Relaxed structures: W2MoN3

The amount of Zr in W2MoN3 was varied, by putting it in place of one W atom (site 1 of 4) in cells of 48 and 12 atoms. In each cell the atoms and the lattice relaxed.

Zr substituting for W (site 1 of 4) in W2MoN3 (P3m1), 6.25% Zr, relaxed in PBE:
{"group": "P3m1", "cell": {"a": 5.918, "c": 19.002}, "sites": [["Mo", "1c", "2/3", "1/3", 0.2834], ["Mo", "1c", "2/3", "1/3", 0.6155], ["Mo", "3d", 0.1671, 0.3342, 0.6151], ["Mo", "3d", 0.1694, 0.3388, 0.2828], ["N", "1a", 0, 0, 0.0009], ["N", "1a", 0, 0, 0.3425], ["N", "1a", 0, 0, 0.6751], ["N", "1c", "2/3", "1/3", 0.1792], ["N", "1c", "2/3", "1/3", 0.5103], ["N", "1c", "2/3", "1/3", 0.8415], ["N", "3d", 0.0001, 0.5, 0.6755], ["N", "3d", 0.1663, 0.3326, 0.8432], ["N", "3d", 0.1664, 0.3328, 0.5099], ["N", "3d", 0.1774, 0.3549, 0.1796], ["N", "3d", 0.5015, 0.003, 0.3438], ["N", "3d", 0.5055, 0.011, 0.0129], ["W", "1a", 0, 0, 0.4469], ["W", "1a", 0, 0, 0.7794], ["W", "1c", "2/3", "1/3", 0.9465], ["W", "3d", 0.0006, 0.5003, 0.7794], ["W", "3d", 0.1737, 0.3474, 0.9478], ["W", "3d", 0.5003, 0.0005, 0.4479], ["W", "3d", 0.5022, 0.0045, 0.1175], ["Zr", "1a", 0, 0, 0.113]]}

Zr substituting for W (site 1 of 4) in W2MoN3 (P3m1), 25% Zr, relaxed in PBE:
12
Lattice="3.0434 0 0 -1.5217 2.6357 0 0 0 18.6042" pbc="T T T"
N 1.522 0.879 0.125
Zr 1.522 0.879 2.223
N 0 0 3.385
Mo 0 0 5.316
N 1.522 0.879 6.397
W 1.522 0.879 8.353
N 0 0 9.461
Mo 0 0 11.46
N 1.522 0.879 12.539
W 1.522 0.879 14.5
N 0 0 15.621
W 0 0 17.595
